Relaxed structures: MoN

In MoN, one N atom in 16 (site 2 of 2) was replaced by O or F. All runs used one cell of 32 atoms, in which the atoms and the lattice relaxed.

F substituting for N (site 2 of 2) in MoN (P63mc), 1 in 16, relaxed in PBEsol (Quantum ESPRESSO):
{"group": "P3m1", "cell": {"a": 5.687, "c": 11.358}, "sites": [["F", "1a", 0, 0, 0.0912], ["Mo", "1b", "1/3", "2/3", 0.2439], ["Mo", "1b", "1/3", "2/3", 0.4952], ["Mo", "1b", "1/3", "2/3", 0.744], ["Mo", "1b", "1/3", "2/3", 0.9939], ["Mo", "3d", 0.3127, 0.1564, 0.7447], ["Mo", "3d", 0.3454, 0.1727, 0.4991], ["Mo", "3d", 0.3497, 0.1748, 0.2554], ["Mo", "3d", 0.368, 0.184, 0.9895], ["N", "1a", 0, 0, 0.6144], ["N", "1c", "2/3", "1/3", 0.3707], ["N", "1c", "2/3", "1/3", 0.8615], ["N", "3d", 0.0012, 0.5006, 0.6238], ["N", "3d", 0.1665, 0.3331, 0.8731], ["N", "3d", 0.1675, 0.335, 0.3733], ["N", "3d", 0.5011, 0.0022, 0.1208]]}
